Relaxed structures: BN

In a sheet of BN, a fraction x of the B atoms was replaced by Al. Every composition used one cell of 8 atoms with 4 of these sites, and the atoms and the in-plane lattice relaxed.

A sheet of AlB3N4, unstable to distortion according to a learned potential, relaxed in LDA (VASP):
8
Lattice="5.3127 0 0 -2.6563 4.6009 0 0 0 13" pbc="T T F"
Al 0 0 6.5
N 2.656 1.534 6.5
N 0 1.698 6.5
B -1.302 2.316 6.5
B 1.302 2.316 6.5
N -1.186 3.752 6.5
N 1.186 3.752 6.5
B 0 4.57 6.5

A sheet of AlBN2, relaxed in LDA (VASP):
8
Lattice="5.6642 0.1008 0 -2.7448 4.7541 0 0 0 13" pbc="T T F"
N 2.723 1.572 6.5
N 0.208 1.705 6.5
B 1.437 2.414 6.5
Al 4.274 2.468 6.5
N 1.35 3.949 6.5
N -1.164 4.082 6.5
B 0.064 4.791 6.5
Al 2.902 4.845 6.5

A sheet of Al3BN4, unstable to distortion according to a learned potential, relaxed in LDA (VASP):
8
Lattice="5.9027 0 0 -2.9514 5.1119 0 0 0 13" pbc="T T F"
Al 2.96 0.005 6.5
Al 5.894 0.005 6.5
N 0.172 1.803 6.5
N 2.78 1.803 6.5
Al 4.427 2.546 6.5
B 1.476 2.556 6.5
N 1.476 4.062 6.5
N -1.476 4.26 6.5
